Relaxed structures: HfTiO4

Shear strain was applied to HfTiO4 between [100] and [010]. The strain is the decrease of the right angle between them, in hundredths of a radian. Indices refer to the conventional cell of the ordered crystal (Pmmm). On the tetragonal axes of the simpler crystal in which Ti and Hf aren't told apart, [010] is of the type <110> and [100] is of the type <001>. Only the atoms relaxed in the strained cells.

HfTiO4 (Pmmm), unstable to distortion according to a learned potential, relaxed in PBE (VASP):
{"group": "Pmmm", "cell": {"a": 3.113, "b": 6.709, "c": 6.747}, "sites": [["Hf", "1e", 0, 0.5, 0], ["Hf", "1h", 0.5, 0.5, 0.5], ["O", "2m", 0, 0.1862, 0], ["O", "2n", 0, 0.2955, 0.5], ["O", "2s", 0.5, 0, 0.3062], ["O", "2t", 0.5, 0.5, 0.1963], ["Ti", "1b", 0.5, 0, 0], ["Ti", "1c", 0, 0, 0.5]]}

HfTiO4 (Pmmm), +2.25% shear strain between [100] and [010], relaxed in PBE (VASP):
{"group": "P2/m", "cell": {"a": 3.113, "b": 6.747, "c": 6.709, "beta": 91.29}, "sites": [["Hf", "1c", 0, 0, 0.5], ["Hf", "1h", 0.5, 0.5, 0.5], ["O", "2j", 0.5, 0.3062, 0], ["O", "2l", 0.5, 0.1963, 0.5], ["O", "2m", 0.0037, 0, 0.1862], ["O", "2n", 0.0059, 0.5, 0.7045], ["Ti", "1b", 0, 0.5, 0], ["Ti", "1d", 0.5, 0, 0]]}

HfTiO4 (Pmmm), +4.5% shear strain between [100] and [010], relaxed in PBE (VASP):
{"group": "P2/m", "cell": {"a": 3.114, "b": 6.747, "c": 6.71, "beta": 92.58}, "sites": [["Hf", "1c", 0, 0, 0.5], ["Hf", "1h", 0.5, 0.5, 0.5], ["O", "2j", 0.5, 0.3061, 0], ["O", "2l", 0.5, 0.1964, 0.5], ["O", "2m", 0.0073, 0, 0.1863], ["O", "2n", 0.0119, 0.5, 0.7046], ["Ti", "1b", 0, 0.5, 0], ["Ti", "1d", 0.5, 0, 0]]}

HfTiO4 (Pmmm), +6.75% shear strain between [100] and [010], relaxed in PBE (VASP):
{"group": "P2/m", "cell": {"a": 3.115, "b": 6.747, "c": 6.712, "beta": 93.87}, "sites": [["Hf", "1c", 0, 0, 0.5], ["Hf", "1h", 0.5, 0.5, 0.5], ["O", "2j", 0.5, 0.306, 0], ["O", "2l", 0.5, 0.1964, 0.5], ["O", "2m", 0.0111, 0, 0.1866], ["O", "2n", 0.0179, 0.5, 0.7048], ["Ti", "1b", 0, 0.5, 0], ["Ti", "1d", 0.5, 0, 0]]}
